Crystal record: MgHgZn2Se2S2 (Cm)

This crystal was modelled from MgHgZn2Se4 (Cm; itself made from ZnSe by substitution) by replacing 50% of the Se by S in an ordered pattern.

Method
We optimised the atoms and lattice with plane-wave HSE06 in our DFT code, keeping the symmetry. For comparison we relaxed it with r2SCAN (our DFT code), the machine-learned potential SevenNet-l3i5 and OFR2 (VASP).

Computing times, on virtual CPUs of a shared AMD EPYC server
Method | k-points | One run
HSE06 (our DFT code) | 4×3×4 | 55 s on 2 CPUs
r2SCAN (our DFT code) | 7×5×7 | 2.2 min on 1 CPU
OFR2 (VASP) | 7×5×7 | not given
r2SCAN+D4 (our DFT code) | 7×5×7 | 94 s on 2 CPUs
r2SCANh+SOC (our DFT code) | 4×3×4 | 3 min on 12 CPUs
SevenNet-l3i5 | n/a | under 1 s on 1 CPU
One run is the wall time to compute the 8-atom cell from scratch, at fixed geometry with those k-points, plus any analysis of its bands, orbitals and charges, which differs between methods. Semilocal runs correct the energies, forces and stresses of HSE06 (our DFT code) and r2SCANh+SOC (our DFT code) for a coarse k-mesh, and a single run's time leaves them out.

Spin-orbit coupling is left out of the properties listed below, though the crystal holds Hg. The formation energy's elemental references include the S8 molecule. OFR2 is an orbital-free form of r2SCAN, made for metals, which takes the density's Laplacian in place of the kinetic energy density. OFR2 typically makes a semiconductor's gap 1.0 eV too narrow. The HSE06 k-mesh is coarse, which can put its gap about 0.05 eV off.

Structure
Monoclinic, Cm (No. 8), with a = 15.091 Å, b = 4.050 Å, c = 7.001 Å, β = 117.6°
Mg 2a (0.7501, 0, 0.428)
Zn 2a (0.0065, 0, 0.350), 2a (0.4928, 0, 0.810)
S 2a (0.1836, 0, 0.510), 2a (0.9374, 0, 0.599)
Se 2a (0.6751, 0, 0.018), 2a (0.4497, 0, 0.116)
Hg 2a (0.2548, 0, 0.919)

Mg has 3 S at 2.44 to 2.51 and 1 Se at 2.55 Å; Zn has 2 S at 2.37 to 2.42 and 2 Se at 2.44 to 2.51 Å; Hg has 1 S at 2.55 and 3 Se at 2.61 Å.

Properties
Property | HSE06 | r2SCAN | SevenNet-l3i5 | OFR2
Band gap (eV) | 1.92 | 1.41 | n/a | 1.11
Formation energy (eV/atom) | −0.883 | −0.884 | −0.730 | −0.793
Volume per atom (Å³) | 23.70 | 23.46 | 24.30 | 23.02
Bulk modulus (GPa) | 59 | 60 | 53 | n/a
Harmonic-mean electron mass (m_e) | n/a | 0.146 | n/a | n/a
Harmonic-mean hole mass (m_e) | n/a | 0.50 | n/a | n/a

In HSE06 the gap is direct.

Stability
At 0 K, PBEsol in our DFT code finds no imaginary vibration at the zone centre.